Trigonal Ga2AlN2P from first principles

The starting structure is that of GaN (P6_3mc), with 1/3 of the N replaced by P and 1/3 of the Ga replaced by Al in one ordered arrangement.

The geometry is from PBE (420 eV cutoff) under symmetry constraints. Values from the machine-learned potential PET-MAD-S 1.6 and r2SCAN follow a separate relaxation.

Computing times, on virtual CPUs of a shared Intel Xeon (Granite Rapids) server
Method | k-points | One run
PBE | 11×11×2 | 78 s on 1 CPU
r2SCAN | 11×11×2 | 56 s on 1 CPU
PET-MAD-S 1.6 | n/a | under 1 s on 1 CPU
One run is the wall time to compute the 12-atom cell from scratch, at fixed geometry with those k-points, plus any analysis of its bands, orbitals and charges, which differs between methods.

The density of states is a broadened average over interpolated bands, and can be 20% or more from the value at the Fermi level itself. The formation energy's elemental references include orthorhombic P.

data_Ga2AlN2P
_symmetry_space_group_name_H-M 'P3m1'
_symmetry_Int_Tables_number 156
_cell_length_a 3.399
_cell_length_b 3.399
_cell_length_c 16.903
_cell_angle_alpha 90
_cell_angle_beta 90
_cell_angle_gamma 120
loop_
_atom_site_label
_atom_site_fract_x
_atom_site_fract_y
_atom_site_fract_z
N1 0.3333 0.6667 0.8944
N2 0.3333 0.6667 0.5427
N3 0 0 0.0356
N4 0.3333 0.6667 0.1866
Al1 0 0 0.866
Al2 0.3333 0.6667 0.0071
P1 0 0 0.7244
P2 0 0 0.3674
Ga1 0.3333 0.6667 0.6596
Ga2 0 0 0.5084
Ga3 0.3333 0.6667 0.3042
Ga4 0 0 0.1538

Property | Method and value
Formation energy (eV/atom) | PBE gives −0.453, PET-MAD-S 1.6 gives −0.647, r2SCAN gives −0.612
Volume per atom (Å³) | PBE gives 14.09, PET-MAD-S 1.6 gives 13.64, r2SCAN gives 13.70
Bulk modulus (GPa) | PET-MAD-S 1.6 gives 144
Density of states within 0.4 eV of E_F (states/eV per atom) | PBE gives 0.07, r2SCAN gives 0.05

It has no band gap in PBE.

At 0 K, PET-MAD-S 1.6 finds no imaginary vibration in a supercell of 48 atoms.